TaSnSSe3 (Pm)

The starting structure is that of SnSe2 (P-3m1), with 1/2 of the Sn replaced by Ta and 1/4 of the Se replaced by S in one ordered arrangement.

How was it computed?
Our DFT code relaxed the cell in r2SCAN+D3(BJ), with our DFT code's soft PAW datasets, plane waves to 500 eV, Gaussian smearing of 0.1 eV. A copy was also relaxed with rVV10 (our DFT code) and optPBE-vdW (VASP).

Computing times, on virtual CPUs of a shared AMD EPYC server
Method | k-points | One run
r2SCAN+D3(BJ) (our DFT code) | 7×11×6 | 2.5 min on 1 CPU
r2SCAN+D3(BJ) (VASP) | 7×11×6 | not given
rVV10 (our DFT code) | 7×11×6 | 1.7 min on 1 CPU
optPBE-vdW (VASP) | 7×11×6 | not given
r2SCAN+rVV10 (VASP) | 7×11×6 | not given
HSE06+D3(BJ) (our DFT code) | 7×10×6 | 98 s on 8 CPUs
HSEsol (our DFT code) | 7×10×6 | 92 s on 8 CPUs
One run is the wall time to compute the 6-atom cell from scratch, at fixed geometry with those k-points, plus any analysis of its bands, orbitals and charges, which differs between methods.

The formation energy's elemental references include the S8 molecule. optPBE-vdW is a nonlocal van der Waals functional whose exchange was fitted to molecular dimers. The density of states is a broadened average over interpolated bands, and can be 20% or more from the value at the Fermi level itself. The k-mesh alone can make changes of about 3% in the density of states, so its trend here is hardly resolved.

What does the calculation predict?
Formation energy (eV/atom): r2SCAN+D3(BJ) gives −0.710, rVV10 gives −0.589, optPBE-vdW gives −0.628
Volume per atom (Å³): r2SCAN+D3(BJ) gives 24.47, rVV10 gives 25.47, optPBE-vdW gives 26.01
Density of states at E_F (states/eV per atom): r2SCAN+D3(BJ) gives 0.39, rVV10 gives 0.39, optPBE-vdW gives 0.39
Highest phonon at Γ (cm⁻¹): rVV10 gives 296

It has no band gap in r2SCAN+D3(BJ), and the states at the Fermi level are mainly Ta d and Se p. It has none in HSE06+D3(BJ) or HSEsol either.

What is known of its stability?
At 0 K, rVV10 finds it unstable, with imaginary vibration at the zone centre (down to 28i cm⁻¹).

Where are the atoms?
The crystal is monoclinic (Pm). Its primitive cell in POSCAR format:
TaSnSSe3
1.0
6.0217 0 0.062
0 3.6299 0
0.0623 0 6.7168
S Se Sn Ta
1 3 1 1
Direct
0.234 0 0.655
0.259 0.5 0.182
0.7431 0.5 0.8032
0.7545 0 0.3566
0.9784 0 0.0041
0.031 0.5 0.4991